Relaxed structures: WMoS2Se2

One point defect at a time was put into WMoS2Se2: Mo vacancy (next to 3 S and 3 Se); W-on-Mo antisite (next to 6 Se); Se-on-W antisite (next to 6 S). The perfect cell has 36 atoms. Its lattice was held, and the atoms relaxed.

A neutral Mo vacancy (next to 3 S and 3 Se) in WMoS2Se2 (P3m1), 36-atom cell, relaxed in PBE+D3(BJ) (GPAW):
{"group": "P31m", "cell": {"a": 5.56, "c": 24.849}, "sites": [["Mo", "2b", "1/3", "2/3", 0.6123], ["Mo", "3c", 0, 0.6663, 0.8773], ["S", "1a", 0, 0, 0.3147], ["S", "1a", 0, 0, 0.4398], ["S", "2b", "1/3", "2/3", 0.3146], ["S", "2b", "1/3", "2/3", 0.44], ["S", "3c", 0, 0.6614, 0.555], ["S", "3c", 0, 0.6667, 0.0635], ["Se", "1a", 0, 0, 0.8088], ["Se", "1a", 0, 0, 0.9455], ["Se", "2b", "1/3", "2/3", 0.8088], ["Se", "2b", "1/3", "2/3", 0.9456], ["Se", "3c", 0, 0.6667, 0.1949], ["Se", "3c", 0, 0.6721, 0.6835], ["W", "1a", 0, 0, 0.1255], ["W", "2b", "1/3", "2/3", 0.1255], ["W", "3c", 0, 0.6663, 0.3773]]}

A neutral W-on-Mo antisite (next to 6 Se) in WMoS2Se2 (P3m1), 36-atom cell, relaxed in PBE+D3(BJ) (GPAW):
{"group": "P31m", "cell": {"a": 5.56, "c": 24.849}, "sites": [["Mo", "2b", "1/3", "2/3", 0.8759], ["Mo", "3c", 0, 0.3333, 0.6174], ["S", "1a", 0, 0, 0.0632], ["S", "1a", 0, 0, 0.5558], ["S", "2b", "1/3", "2/3", 0.0633], ["S", "2b", "1/3", "2/3", 0.5558], ["S", "3c", 0, "1/3", 0.3139], ["S", "3c", 0, "1/3", 0.4391], ["Se", "1a", 0, 0, 0.1946], ["Se", "1a", 0, 0, 0.6863], ["Se", "2b", "1/3", "2/3", 0.1946], ["Se", "2b", "1/3", "2/3", 0.6863], ["Se", "3c", 0, 0.3338, 0.8074], ["Se", "3c", 0, 0.3339, 0.9444], ["W", "1a", 0, 0, 0.3765], ["W", "1a", 0, 0, 0.8759], ["W", "2b", "1/3", "2/3", 0.3765], ["W", "3c", 0, 0.3333, 0.1254]]}

A neutral Se-on-W antisite (next to 6 S) in WMoS2Se2 (P3m1), 36-atom cell, spin-polarized, relaxed in PBE+D3(BJ) (GPAW):
36
Lattice="-4.8147 2.7798 0 -4.8147 -2.7798 0 0 0 24.8491" pbc="T T T"
Se -4.82 -2.767 1.381
Se -6.425 0.012 1.381
Se -3.215 0.012 1.381
Mo -6.425 -1.841 3.081
Mo -3.215 -1.841 3.081
Mo -4.82 0.939 3.081
Se -4.82 -2.768 4.778
Se -6.425 0.012 4.778
Se -3.215 0.012 4.778
Se -6.425 -1.847 7.807
Se -3.215 -1.846 7.808
Se -4.82 0.934 7.808
Mo -4.82 -2.773 9.52
Mo -6.425 0.007 9.519
Mo -3.215 0.007 9.52
S -3.213 -1.847 11.05
S -4.822 0.933 11.05
S -6.425 -1.846 11.052
S -9.474 -0.017 13.891
S -3.375 -0.017 13.891
S -6.425 0.095 13.922
Se -1.61 0.389 15.468
W -7.977 0.949 15.493
W -4.873 0.949 15.493
S -9.48 -0.013 17.086
S -3.37 -0.013 17.086
S -6.425 0.097 17.069
Se -6.425 -1.832 19.999
Se -3.213 -1.833 20.004
Se -4.822 0.947 20.004
W -4.82 -2.759 21.725
W -6.425 0.02 21.724
W -3.215 0.021 21.725
S -6.425 -1.833 23.268
S -3.215 -1.833 23.268
S -4.82 0.947 23.268
